Relaxed structures: PtNiSi2

A uniaxial stress strained PtNiSi2 along [010]. Positive strain is tensile. Indices refer to the conventional cell of the ordered crystal (Pmn21). The atoms and the rest of the lattice relaxed, so that the only stress is the imposed one.

PtNiSi2 (Pmn21), relaxed in PBEsol (VASP):
{"group": "Pmn2_1", "cell": {"a": 3.5, "b": 5.34, "c": 5.754}, "sites": [["Ni", "2a", 0, 0.7464, 0.1925], ["Pt", "2a", 0, 0.2418, 0.315], ["Si", "2a", 0, 0.0787, 0.9109], ["Si", "2a", 0, 0.5731, 0.5815]]}

PtNiSi2 (Pmn21), -0.75% uniaxial strain along [010], relaxed in PBEsol (VASP):
{"group": "Pmn2_1", "cell": {"a": 3.511, "b": 5.3, "c": 5.763}, "sites": [["Ni", "2a", 0, 0.7459, 0.1923], ["Pt", "2a", 0, 0.2415, 0.3146], ["Si", "2a", 0, 0.0792, 0.9105], ["Si", "2a", 0, 0.5727, 0.5826]]}

PtNiSi2 (Pmn21), +0.75% uniaxial strain along [010], relaxed in PBEsol (VASP):
{"group": "Pmn2_1", "cell": {"a": 3.487, "b": 5.38, "c": 5.746}, "sites": [["Ni", "2a", 0, 0.7469, 0.1927], ["Pt", "2a", 0, 0.2421, 0.3154], ["Si", "2a", 0, 0.0783, 0.9114], ["Si", "2a", 0, 0.5734, 0.5804]]}

PtNiSi2 (Pmn21), +1.5% uniaxial strain along [010], relaxed in PBEsol (VASP):
{"group": "Pmn2_1", "cell": {"a": 3.473, "b": 5.42, "c": 5.741}, "sites": [["Ni", "2a", 0, 0.7473, 0.1929], ["Pt", "2a", 0, 0.2423, 0.3158], ["Si", "2a", 0, 0.0779, 0.9121], ["Si", "2a", 0, 0.5737, 0.5792]]}

PtNiSi2 (Pmn21), +1.5% uniaxial strain along [010], other dimensions held, relaxed in PBEsol (VASP):
{"group": "Pmn2_1", "cell": {"a": 3.499, "b": 5.42, "c": 5.755}, "sites": [["Ni", "2a", 0, 0.7481, 0.1932], ["Pt", "2a", 0, 0.2431, 0.3152], ["Si", "2a", 0, 0.0769, 0.9115], ["Si", "2a", 0, 0.5736, 0.58]]}
